Monoclinic Ca2SnTe2Se from first principles

Ca2SnTe2Se was built from Ca2SnTe3 (P-3m1) by replacing 33.3% of the Te by Se in an ordered pattern.

Our DFT code relaxed the cell in HSE06, with our DFT code's soft PAW datasets, plane waves to 420 eV, Gaussian smearing of 0.02 eV. A copy was also relaxed with r2SCAN (our DFT code) and PBEsol (our DFT code).

Computing times, on virtual CPUs of a shared AMD EPYC server
Method | k-points | One run
HSE06 (our DFT code) | 6×6×6 | 79 s on 16 CPUs
PBEsol (our DFT code) | 6×6×6 | 1.9 min on 2 CPUs
r2SCAN (our DFT code) | 6×6×6 | 2.4 min on 2 CPUs
One run is the wall time to compute the 12-atom cell from scratch, at fixed geometry with those k-points, plus any analysis of its bands, orbitals and charges, which differs between methods.

Spin-orbit coupling is left out of the properties listed below, though the crystal holds Te.

Property | HSE06 | r2SCAN | PBEsol
Band gap (eV) | 1.47 | 1.27 | 0.86
Formation energy (eV/atom) | −1.353 | −1.411 | −1.245
Volume per atom (Å³) | 30.80 | 30.84 | 29.65
Bulk modulus (GPa) | n/a | n/a | 45
Harmonic-mean electron mass (m_e) | n/a | 0.300 | 0.238

In HSE06 the gap is direct in this ordered cell. The hybrid DD-r2SCANH in the program VASP has no result, as it needs a permittivity, and no sound one was reached.

At 0 K, PBEsol finds no imaginary vibration at the zone centre. Its HSE06 energy of mixing from Ca2SnTe3 and Ca2SnSe3 in the P-3m1 structure is +33 meV/atom.

The crystal is monoclinic (C2/m). Its primitive cell in extended XYZ format, in Å:
12
Lattice="-4.4244 0 0 0 7.6868 0.0034 2.2122 -3.8482 -10.8681" pbc="T T T"
Ca -2.212 -1.411 -7.371
Ca 0 2.682 -7.231
Ca 0 5.25 -3.494
Ca -2.212 1.156 -3.634
Sn 0 0 0
Sn -2.212 3.843 0.002
Te -2.212 3.866 -5.348
Te 0 -0.028 -5.516
Te 0 2.552 -1.844
Te -2.212 1.287 -9.021
Se -2.212 6.423 -1.794
Se 0 -2.585 -9.07